Relaxed structures: In2S2Se

One point defect at a time was put into a sheet of In2S2Se: S vacancy; Se vacancy. The perfect cell has 35 atoms. Its lattice was held, and the atoms relaxed.

A sheet of In2S2Se, relaxed in r2SCAN (our DFT code):
35
Lattice="9.6602 3.3464 0 -7.7282 6.6928 0 0 0 19.281" pbc="T T F"
S -0.966 2.789 6.552
S 2.898 2.789 6.552
S 6.762 2.789 6.552
S -6.762 6.135 6.552
S -2.898 6.135 6.552
S 0.966 6.135 6.552
S 4.83 6.135 6.552
In 0.966 1.673 7.749
In 4.83 1.673 7.749
In -4.83 5.02 7.749
In -0.966 5.02 7.749
In 2.898 5.02 7.749
In 6.762 5.02 7.749
In 0.966 8.366 7.749
Se -2.898 3.904 9.641
Se 0.966 3.904 9.641
Se 4.83 3.904 9.641
Se 8.694 3.904 9.641
Se -4.83 7.251 9.641
Se -0.966 7.251 9.641
Se 2.898 7.251 9.641
In -0.966 2.789 11.532
In 2.898 2.789 11.532
In 6.762 2.789 11.532
In -6.762 6.135 11.532
In -2.898 6.135 11.532
In 0.966 6.135 11.532
In 4.83 6.135 11.532
S 0.966 1.673 12.729
S 4.83 1.673 12.729
S -4.83 5.02 12.729
S -0.966 5.02 12.729
S 2.898 5.02 12.729
S 6.762 5.02 12.729
S 0.966 8.366 12.729

A sheet of In2S2Se, relaxed in PBEsol (our DFT code):
35
Lattice="9.5914 3.3226 0 -7.6731 6.6451 0 0 0 19.281" pbc="T T F"
S -0.959 2.769 6.554
S 2.877 2.769 6.554
S 6.714 2.769 6.554
S -6.714 6.091 6.554
S -2.877 6.091 6.554
S 0.959 6.091 6.554
S 4.796 6.091 6.554
In 0.959 1.661 7.764
In 4.796 1.661 7.764
In -4.796 4.984 7.764
In -0.959 4.984 7.764
In 2.877 4.984 7.764
In 6.714 4.984 7.764
In 0.959 8.306 7.764
Se -2.877 3.876 9.641
Se 0.959 3.876 9.641
Se 4.796 3.876 9.641
Se 8.632 3.876 9.641
Se -4.796 7.199 9.641
Se -0.959 7.199 9.641
Se 2.877 7.199 9.641
In -0.959 2.769 11.517
In 2.877 2.769 11.517
In 6.714 2.769 11.517
In -6.714 6.091 11.517
In -2.877 6.091 11.517
In 0.959 6.091 11.517
In 4.796 6.091 11.517
S 0.959 1.661 12.727
S 4.796 1.661 12.727
S -4.796 4.984 12.727
S -0.959 4.984 12.727
S 2.877 4.984 12.727
S 6.714 4.984 12.727
S 0.959 8.306 12.727

A sheet of In2S2Se, relaxed in LDA (CP2K):
35
Lattice="9.5215 3.2984 0 -7.6172 6.5967 0 0 0 19.281" pbc="T T F"
S -0.952 2.749 6.568
S 2.856 2.749 6.568
S 6.665 2.749 6.568
S -6.665 6.047 6.568
S -2.856 6.047 6.568
S 0.952 6.047 6.568
S 4.761 6.047 6.568
In 0.952 1.649 7.778
In 4.761 1.649 7.778
In -4.761 4.948 7.778
In -0.952 4.948 7.778
In 2.856 4.948 7.778
In 6.665 4.948 7.778
In 0.952 8.246 7.778
Se -2.856 3.848 9.641
Se 0.952 3.848 9.641
Se 4.761 3.848 9.641
Se 8.569 3.848 9.641
Se -4.761 7.146 9.641
Se -0.952 7.146 9.641
Se 2.856 7.146 9.641
In -0.952 2.749 11.503
In 2.856 2.749 11.503
In 6.665 2.749 11.503
In -6.665 6.047 11.503
In -2.856 6.047 11.503
In 0.952 6.047 11.503
In 4.761 6.047 11.503
S 0.952 1.649 12.713
S 4.761 1.649 12.713
S -4.761 4.948 12.713
S -0.952 4.948 12.713
S 2.856 4.948 12.713
S 6.665 4.948 12.713
S 0.952 8.246 12.713

A neutral S vacancy in a sheet of In2S2Se, 35-atom cell, relaxed in r2SCAN (our DFT code):
34
Lattice="9.6602 3.3464 0 -7.7282 6.6928 0 0 0 19.281" pbc="T T F"
S 4.83 6.135 6.365
S 2.895 2.701 6.568
S -0.889 2.83 6.568
S 6.803 2.807 6.561
S 0.962 6.091 6.561
S -6.837 6.181 6.568
S -2.934 6.161 6.561
In -4.909 4.99 7.599
In 2.963 4.966 7.599
In 6.776 5.103 7.599
In 4.881 1.692 7.787
In -1.008 5.055 7.787
In 0.957 8.312 7.787
In 0.966 1.673 7.884
Se -2.983 3.909 9.559
Se 4.877 3.975 9.559
Se 2.936 7.175 9.559
Se -0.966 7.251 9.674
Se 0.96 3.847 9.813
Se 8.747 3.928 9.813
Se -4.877 7.284 9.813
In -1.216 2.927 11.282
In 3.143 2.936 11.282
In 2.904 9.196 11.282
In 6.838 2.785 11.602
In 0.925 6.071 11.602
In 4.83 6.135 11.631
In -2.933 6.203 11.602
S 4.812 1.758 12.789
S -4.881 5.048 12.795
S -1.03 4.962 12.789
S 2.899 4.961 12.795
S 6.812 5.049 12.795
S 1.048 8.339 12.789

A neutral S vacancy in a sheet of In2S2Se, 35-atom cell, relaxed in PBEsol (our DFT code):
34
Lattice="9.5914 3.3226 0 -7.6731 6.6451 0 0 0 19.281" pbc="T T F"
S 4.796 6.091 6.391
S 2.878 2.678 6.563
S -0.881 2.815 6.563
S 6.751 2.786 6.57
S -6.793 6.136 6.563
S -2.91 6.115 6.57
S 0.955 6.051 6.57
In 2.938 4.923 7.629
In -4.878 4.962 7.629
In 6.736 5.066 7.629
In 4.843 1.677 7.806
In -0.997 5.016 7.806
In 0.95 8.258 7.806
In 0.959 1.661 7.882
Se -2.969 3.891 9.566
Se 4.854 3.948 9.566
Se 2.911 7.113 9.566
Se -0.959 7.199 9.684
Se 0.961 3.825 9.791
Se 8.676 3.904 9.791
Se -4.841 7.223 9.791
In -1.201 2.902 11.275
In 3.114 2.912 11.275
In -6.708 5.815 11.275
In 6.775 2.766 11.579
In 0.926 6.04 11.579
In -2.905 6.145 11.579
In 4.796 6.091 11.608
S 4.768 1.734 12.782
S -1.008 4.924 12.782
S 2.876 4.927 12.791
S -4.845 5.014 12.791
S 6.764 5.011 12.791
S 1.036 8.294 12.782

A neutral S vacancy in a sheet of In2S2Se, 35-atom cell, relaxed in LDA (CP2K):
34
Lattice="9.5215 3.2984 0 -7.6172 6.5967 0 0 0 19.281" pbc="T T F"
S 4.761 6.047 6.423
S 2.857 2.661 6.576
S -0.877 2.793 6.576
S 6.699 2.765 6.583
S 0.949 6.009 6.583
S -6.741 6.09 6.576
S -2.888 6.068 6.583
In -4.84 4.929 7.656
In 2.912 4.888 7.656
In 6.689 5.025 7.656
In 4.805 1.664 7.817
In -0.987 4.978 7.817
In 0.943 8.201 7.817
In 0.952 1.649 7.888
Se -2.939 3.863 9.572
Se 4.815 3.912 9.572
Se 2.885 7.067 9.572
Se -0.952 7.146 9.682
Se 0.956 3.801 9.779
Se 8.609 3.875 9.779
Se -4.803 7.167 9.779
In -1.18 2.873 11.274
In 3.079 2.884 11.274
In -6.659 5.787 11.274
In 6.72 2.747 11.558
In 0.923 6.001 11.558
In 4.761 6.047 11.577
In -2.882 6.095 11.558
S 4.734 1.714 12.763
S -0.995 4.892 12.763
S 2.856 4.896 12.771
S -4.805 4.973 12.771
S 6.709 4.973 12.771
S 1.022 8.237 12.763

A neutral Se vacancy in a sheet of In2S2Se, 35-atom cell, relaxed in r2SCAN (our DFT code):
34
Lattice="9.6602 3.3464 0 -7.7282 6.6928 0 0 0 19.281" pbc="T T F"
S 6.875 2.811 6.476
S -1.042 2.875 6.476
S 4.793 6.026 6.476
S 2.877 2.704 6.567
S 0.966 6.135 6.59
S -6.678 6.159 6.567
S -2.961 6.196 6.567
In 0.827 1.735 7.649
In 4.954 1.763 7.649
In -4.814 4.868 7.649
In 6.762 5.02 7.728
In 2.87 4.948 7.773
In -1.014 5.08 7.773
In 1.042 8.377 7.773
Se 4.807 3.803 9.601
Se 8.794 3.935 9.601
Se -2.975 3.975 9.601
Se 1.043 3.833 9.68
Se -1.065 7.22 9.68
Se 2.921 7.352 9.68
In -0.918 2.728 11.508
In 6.686 2.777 11.508
In 4.858 6.207 11.508
In 2.882 2.941 11.632
In -6.886 6.045 11.632
In -2.759 6.073 11.632
In 0.966 6.135 11.553
S 1.028 1.612 12.714
S 4.746 1.65 12.714
S 6.762 5.02 12.691
S -4.809 5.104 12.714
S -0.89 4.933 12.805
S 2.935 5.129 12.805
S 0.853 8.344 12.805

A neutral Se vacancy in a sheet of In2S2Se, 35-atom cell, relaxed in PBEsol (our DFT code):
34
Lattice="9.5914 3.3226 0 -7.6731 6.6451 0 0 0 19.281" pbc="T T F"
S 6.824 2.794 6.479
S -1.036 2.851 6.479
S 4.763 5.983 6.479
S 2.857 2.685 6.573
S -6.631 6.116 6.573
S 0.959 6.091 6.584
S -2.94 6.151 6.573
In 0.822 1.724 7.673
In 4.919 1.749 7.673
In -4.781 4.833 7.673
In 2.851 4.918 7.782
In -1.003 5.039 7.782
In 6.714 4.984 7.751
In 1.029 8.317 7.782
Se 4.774 3.78 9.605
Se -2.95 3.943 9.605
Se 8.726 3.906 9.605
Se 1.032 3.81 9.676
Se -1.053 7.169 9.676
Se 2.899 7.295 9.676
In -0.915 2.713 11.499
In 6.644 2.759 11.499
In 0.959 6.091 11.53
In 4.822 6.157 11.499
In 2.863 2.919 11.608
In -6.837 6.003 11.608
In -2.74 6.029 11.608
S 1.022 1.602 12.708
S 4.713 1.637 12.708
S 6.714 4.984 12.697
S -4.776 5.068 12.708
S -0.882 4.901 12.802
S 2.91 5.092 12.802
S 0.849 8.281 12.802

A neutral Se vacancy in a sheet of In2S2Se, 35-atom cell, relaxed in LDA (CP2K):
34
Lattice="9.5215 3.2984 0 -7.6172 6.5967 0 0 0 19.281" pbc="T T F"
S -1.025 2.826 6.498
S 6.768 2.773 6.498
S 4.73 5.945 6.498
S 2.84 2.67 6.587
S 0.952 6.047 6.597
S -6.589 6.072 6.587
S -2.916 6.101 6.587
In 0.824 1.71 7.694
In 4.878 1.73 7.694
In -4.749 4.806 7.694
In 2.833 4.888 7.797
In 6.665 4.948 7.765
In -0.992 4.998 7.797
In 1.016 8.256 7.797
Se 4.738 3.758 9.61
Se -2.923 3.912 9.61
Se 8.658 3.873 9.61
Se 1.019 3.784 9.671
Se -1.041 7.121 9.671
Se 2.879 7.236 9.671
In -0.912 2.698 11.484
In 6.602 2.739 11.484
In 0.952 6.047 11.516
In 4.784 6.107 11.484
In 2.845 2.89 11.587
In -6.782 5.966 11.587
In -2.728 5.986 11.587
S 1.012 1.596 12.694
S 4.685 1.625 12.694
S 6.665 4.948 12.684
S -4.744 5.026 12.694
S -0.879 4.87 12.783
S 2.887 5.049 12.783
S 0.849 8.222 12.783
